Crystal record: NaV4BiO8 (R3m)

NaV4BiO8 was modelled from NaTi4BiO8 (R3m; itself made from CaMn2O4 by substitution) by replacing Ti by V.

How was it computed?
PBE: plane-wave DFT (VASP), gave the structure
SevenNet-0: machine-learned potential, relaxed for itself

Computing times, on virtual CPUs of a shared server
Method | k-points | One run
PBE (VASP) | 7×7×7 | 2.5 min on 8 CPUs
SevenNet-0 | n/a | under 1 s on 1 CPU
One run is the wall time to compute the 14-atom cell from scratch, at fixed geometry with those k-points, plus any analysis of its bands, orbitals and charges, which differs between methods.

The density of states is a broadened average over interpolated bands, and can be 20% or more from the value at the Fermi level itself. The properties listed below are for a state without spin. A further run found that under PBE a magnetic state lies lower, so the missing moment comes from the set-up and isn't that functional's prediction.

Where are the atoms?
Trigonal, R3m (No. 160, hexagonal axes), with a = 5.759 Å, c = 16.610 Å
O 9b (0.1666, 0.3332, 0.2009), 3a (0, 0, 0.3690), 3a (0, 0, 0.8458), 9b (0.3488, 0.1744, 0.0642)
Na 3a (0, 0, 0.6317)
V 3a (0, 0, 0.2452), 9b (0.0354, 0.5177, 0.1241)
Bi 3a (0, 0, 0.9906)

What is known of its stability?
At 0 K, SevenNet-0 finds no imaginary vibration at the zone centre.

What does the calculation predict?
Property | Method and value
Formation energy (eV/atom) | PBE gives −1.941
Volume per atom (Å³) | PBE gives 11.36, SevenNet-0 gives 12.57
Bulk modulus (GPa) | SevenNet-0 gives 131
Density of states within 0.4 eV of E_F (states/eV per atom) | PBE gives 0.53

It has no band gap in PBE, and the states at the Fermi level are mainly V d.